Au2CuAlTe4 (Aem2)

This crystal was built from Au2CuAlTe4 (I-42m) by rearranging the Cu and Au atoms into a pattern of space group Aem2.

Structure relaxed by r2SCAN in the program VASP. Relaxed separately: PBEsol (Quantum ESPRESSO) and the machine-learned potential PET-OMat-S.

Computing times, on virtual CPUs of a shared Intel Xeon server
Method | k-points | One run
r2SCAN (VASP) | 5×5×4 | not given
r2SCAN (GPAW) | 5×5×4 | 22 min on 8 CPUs
PBEsol (Quantum ESPRESSO) | 5×5×4 | not given
MS-B86bl (VASP) | 5×5×4 | not given
PET-OMat-S | n/a | under 1 s on 1 CPU
One run is the wall time to compute the 16-atom cell from scratch, at fixed geometry with those k-points, plus any analysis of its bands, orbitals and charges, which differs between methods.

The density of states is a broadened average over interpolated bands, and can be 20% or more from the value at the Fermi level itself.

Orthorhombic, Aem2 (No. 39), with a = 8.654 Å, b = 8.626 Å, c = 12.260 Å
Al 4c (0.242, 1/4, 0.2498)
Au 4c (0.240, 1/4, 0.7496), 4b (1/2, 0, 0.4986)
Te 4c (0.497, 1/4, 0.1311), 4c (0.006, 1/4, 0.1137), 8d (0.239, 0.004, 0.3782)
Cu 4a (0, 0, 0.0008)

Property | Method and value
Formation energy (eV/atom) | r2SCAN gives −0.199, PBEsol gives −0.077, PET-OMat-S gives −0.182
Volume per atom (Å³) | r2SCAN gives 28.60, PBEsol gives 28.24, PET-OMat-S gives 29.32
Bulk modulus (GPa) | PET-OMat-S gives 52
Density of states within 0.4 eV of E_F (states/eV per atom) | r2SCAN gives 0.52, PBEsol gives 0.52

It has no band gap in r2SCAN, and the states at the Fermi level are mainly Te p and Au d.

At 0 K, PET-OMat-S finds no imaginary vibration at the zone centre. In r2SCAN another ordering, of space group Fmm2, lies 6 meV/atom lower.